Relaxed structures: YCuO2

In YCuO2, one O atom in 26 was replaced by P or S. All runs used one cell of 52 atoms, in which the atoms and the lattice relaxed.

P substituting for O in YCuO2 (R-3m), 1 in 26, spin-polarized, relaxed in r2SCAN:
{"group": "R3", "cell": {"a": 12.778, "c": 17.177}, "sites": [["Cu", "3a", 0, 0, 0.9302], ["Cu", "9b", 0.0396, 0.4421, 0.6337], ["Cu", "9b", 0.0521, 0.8693, 0.2994], ["Cu", "9b", 0.1081, 0.7375, 0.6276], ["Cu", "9b", 0.1869, 0.0545, 0.6253], ["O", "3a", 0, 0, 0.8272], ["O", "9b", 0.0278, 0.4313, 0.7403], ["O", "9b", 0.0412, 0.4459, 0.5267], ["O", "9b", 0.0507, 0.87, 0.4043], ["O", "9b", 0.0526, 0.8708, 0.1943], ["O", "9b", 0.1003, 0.7353, 0.5211], ["O", "9b", 0.1088, 0.7429, 0.7343], ["O", "9b", 0.1799, 0.0528, 0.5207], ["O", "9b", 0.1903, 0.0552, 0.7297], ["P", "3a", 0, 0, 0.0467], ["Y", "3a", 0, 0, 0.4623], ["Y", "9b", 0.0248, 0.4387, 0.133], ["Y", "9b", 0.0517, 0.8702, 0.782], ["Y", "9b", 0.1023, 0.7466, 0.1265], ["Y", "9b", 0.1904, 0.0549, 0.1455]]}

P substituting for O in YCuO2 (R-3m), 1 in 26, spin-polarized, relaxed in PBEsol:
{"group": "R3", "cell": {"a": 12.701, "c": 17.06}, "sites": [["Cu", "3a", 0, 0, 0.8532], ["Cu", "9b", 0.0419, 0.4435, 0.5571], ["Cu", "9b", 0.0522, 0.8694, 0.2225], ["Cu", "9b", 0.1095, 0.737, 0.5504], ["Cu", "9b", 0.1873, 0.0546, 0.5482], ["O", "3a", 0, 0, 0.7497], ["O", "9b", 0.0284, 0.4311, 0.6637], ["O", "9b", 0.0424, 0.4469, 0.4499], ["O", "9b", 0.051, 0.8701, 0.3277], ["O", "9b", 0.0528, 0.8707, 0.1173], ["O", "9b", 0.0998, 0.7344, 0.4437], ["O", "9b", 0.1101, 0.7431, 0.6573], ["O", "9b", 0.1801, 0.0533, 0.4434], ["O", "9b", 0.1909, 0.0555, 0.6529], ["P", "3a", 0, 0, 0.9707], ["Y", "3a", 0, 0, 0.3852], ["Y", "9b", 0.0246, 0.4387, 0.0568], ["Y", "9b", 0.0519, 0.8702, 0.7044], ["Y", "9b", 0.1022, 0.7469, 0.0487], ["Y", "9b", 0.1906, 0.055, 0.0697]]}

P substituting for O in YCuO2 (R-3m), 1 in 26, spin-polarized, relaxed in r2SCAN+rVV10:
{"group": "R3", "cell": {"a": 12.727, "c": 17.146}, "sites": [["Cu", "3a", 0, 0, 0.07], ["Cu", "9b", 0.0381, 0.5964, 0.7059], ["Cu", "9b", 0.0549, 0.1875, 0.3748], ["Cu", "9b", 0.1091, 0.3738, 0.6994], ["Cu", "9b", 0.1833, 0.1308, 0.7005], ["O", "3a", 0, 0, 0.173], ["O", "9b", 0.0321, 0.5989, 0.8124], ["O", "9b", 0.0334, 0.5904, 0.5992], ["O", "9b", 0.0532, 0.18, 0.4793], ["O", "9b", 0.0555, 0.1909, 0.2704], ["O", "9b", 0.0975, 0.3613, 0.5929], ["O", "9b", 0.1134, 0.3754, 0.8063], ["O", "9b", 0.1809, 0.1299, 0.5957], ["O", "9b", 0.1822, 0.1293, 0.8055], ["P", "3a", 0, 0, 0.9533], ["Y", "3a", 0, 0, 0.5379], ["Y", "9b", 0.0222, 0.5866, 0.2074], ["Y", "9b", 0.055, 0.1905, 0.8538], ["Y", "9b", 0.1054, 0.358, 0.1996], ["Y", "9b", 0.1816, 0.1297, 0.2187]]}

P substituting for O in YCuO2 (R-3m), 1 in 26, spin-polarized, relaxed in HSE06:
{"group": "R3", "cell": {"a": 12.761, "c": 17.27}, "sites": [["Cu", "3a", 0, 0, 0.0702], ["Cu", "9b", 0.0374, 0.5954, 0.7053], ["Cu", "9b", 0.0536, 0.1858, 0.3746], ["Cu", "9b", 0.1093, 0.3734, 0.6997], ["Cu", "9b", 0.1818, 0.1305, 0.7008], ["O", "3a", 0, 0, 0.1729], ["O", "9b", 0.0311, 0.5964, 0.8121], ["O", "9b", 0.0316, 0.5907, 0.5983], ["O", "9b", 0.0519, 0.1796, 0.4792], ["O", "9b", 0.0547, 0.1893, 0.2701], ["O", "9b", 0.099, 0.3609, 0.593], ["O", "9b", 0.111, 0.373, 0.8071], ["O", "9b", 0.1803, 0.1304, 0.5957], ["O", "9b", 0.1806, 0.1285, 0.806], ["P", "3a", 0, 0, 0.9539], ["Y", "3a", 0, 0, 0.5375], ["Y", "9b", 0.0228, 0.5871, 0.2055], ["Y", "9b", 0.0548, 0.1907, 0.8558], ["Y", "9b", 0.1053, 0.3583, 0.2019], ["Y", "9b", 0.1813, 0.13, 0.2166]]}

S substituting for O in YCuO2 (R-3m), 1 in 26, relaxed in r2SCAN:
{"group": "R3", "cell": {"a": 12.786, "c": 17.144}, "sites": [["Cu", "3a", 0, 0, 0.9352], ["Cu", "9b", 0.0356, 0.4388, 0.6328], ["Cu", "9b", 0.0522, 0.8698, 0.2985], ["Cu", "9b", 0.1055, 0.7394, 0.6275], ["Cu", "9b", 0.1859, 0.0541, 0.6257], ["O", "3a", 0, 0, 0.832], ["O", "9b", 0.0276, 0.4316, 0.7394], ["O", "9b", 0.0392, 0.4441, 0.5262], ["O", "9b", 0.0506, 0.8703, 0.4037], ["O", "9b", 0.0525, 0.871, 0.1932], ["O", "9b", 0.1, 0.7366, 0.521], ["O", "9b", 0.1081, 0.7435, 0.7342], ["O", "9b", 0.18, 0.0527, 0.5207], ["O", "9b", 0.1883, 0.0545, 0.7305], ["S", "3a", 0, 0, 0.0525], ["Y", "3a", 0, 0, 0.4623], ["Y", "9b", 0.0252, 0.4387, 0.1321], ["Y", "9b", 0.0513, 0.8707, 0.7843], ["Y", "9b", 0.1024, 0.7463, 0.1263], ["Y", "9b", 0.1902, 0.0548, 0.1432]]}

S substituting for O in YCuO2 (R-3m), 1 in 26, relaxed in PBEsol:
{"group": "R3", "cell": {"a": 12.712, "c": 17.028}, "sites": [["Cu", "3a", 0, 0, 0.9353], ["Cu", "9b", 0.0366, 0.4392, 0.633], ["Cu", "9b", 0.0522, 0.8699, 0.2986], ["Cu", "9b", 0.106, 0.7392, 0.6273], ["Cu", "9b", 0.1859, 0.0541, 0.6255], ["O", "3a", 0, 0, 0.8317], ["O", "9b", 0.028, 0.4314, 0.7397], ["O", "9b", 0.04, 0.4448, 0.5262], ["O", "9b", 0.0509, 0.8705, 0.404], ["O", "9b", 0.0526, 0.8709, 0.193], ["O", "9b", 0.0996, 0.7359, 0.5207], ["O", "9b", 0.1089, 0.7435, 0.7342], ["O", "9b", 0.1801, 0.053, 0.5204], ["O", "9b", 0.1887, 0.0546, 0.7306], ["S", "3a", 0, 0, 0.0533], ["Y", "3a", 0, 0, 0.4622], ["Y", "9b", 0.025, 0.4387, 0.1327], ["Y", "9b", 0.0514, 0.8707, 0.7838], ["Y", "9b", 0.1024, 0.7465, 0.1256], ["Y", "9b", 0.1902, 0.0549, 0.144]]}

S substituting for O in YCuO2 (R-3m), 1 in 26, relaxed in r2SCAN+rVV10:
{"group": "R3", "cell": {"a": 12.735, "c": 17.115}, "sites": [["Cu", "3a", 0, 0, 0.8582], ["Cu", "9b", 0.0363, 0.439, 0.5561], ["Cu", "9b", 0.0526, 0.8697, 0.2217], ["Cu", "9b", 0.1058, 0.7389, 0.5504], ["Cu", "9b", 0.1865, 0.0544, 0.5487], ["O", "3a", 0, 0, 0.7549], ["O", "9b", 0.0278, 0.4312, 0.6626], ["O", "9b", 0.04, 0.4448, 0.4495], ["O", "9b", 0.051, 0.8705, 0.3268], ["O", "9b", 0.0527, 0.8709, 0.1164], ["O", "9b", 0.0996, 0.7358, 0.444], ["O", "9b", 0.1088, 0.7435, 0.6571], ["O", "9b", 0.1801, 0.0531, 0.4438], ["O", "9b", 0.1888, 0.0547, 0.6534], ["S", "3a", 0, 0, 0.9756], ["Y", "3a", 0, 0, 0.3853], ["Y", "9b", 0.0251, 0.4388, 0.0558], ["Y", "9b", 0.0515, 0.8707, 0.7068], ["Y", "9b", 0.1024, 0.7465, 0.0488], ["Y", "9b", 0.1903, 0.0549, 0.0669]]}

S substituting for O in YCuO2 (R-3m), 1 in 26, relaxed in HSE06:
{"group": "R3", "cell": {"a": 12.769, "c": 17.234}, "sites": [["Cu", "3a", 0, 0, 0.0648], ["Cu", "9b", 0.0326, 0.5936, 0.7055], ["Cu", "9b", 0.0533, 0.1847, 0.3742], ["Cu", "9b", 0.1057, 0.3687, 0.7007], ["Cu", "9b", 0.1815, 0.1301, 0.7017], ["O", "3a", 0, 0, 0.1676], ["O", "9b", 0.0296, 0.5954, 0.8122], ["O", "9b", 0.03, 0.5901, 0.5985], ["O", "9b", 0.0518, 0.1796, 0.4792], ["O", "9b", 0.054, 0.1873, 0.2692], ["O", "9b", 0.0989, 0.3602, 0.594], ["O", "9b", 0.1094, 0.3711, 0.8077], ["O", "9b", 0.18, 0.1301, 0.5963], ["O", "9b", 0.1805, 0.1285, 0.8072], ["S", "3a", 0, 0, 0.9476], ["Y", "3a", 0, 0, 0.5377], ["Y", "9b", 0.0231, 0.5873, 0.2058], ["Y", "9b", 0.0546, 0.1903, 0.8585], ["Y", "9b", 0.1054, 0.3587, 0.2025], ["Y", "9b", 0.1805, 0.1295, 0.2144]]}
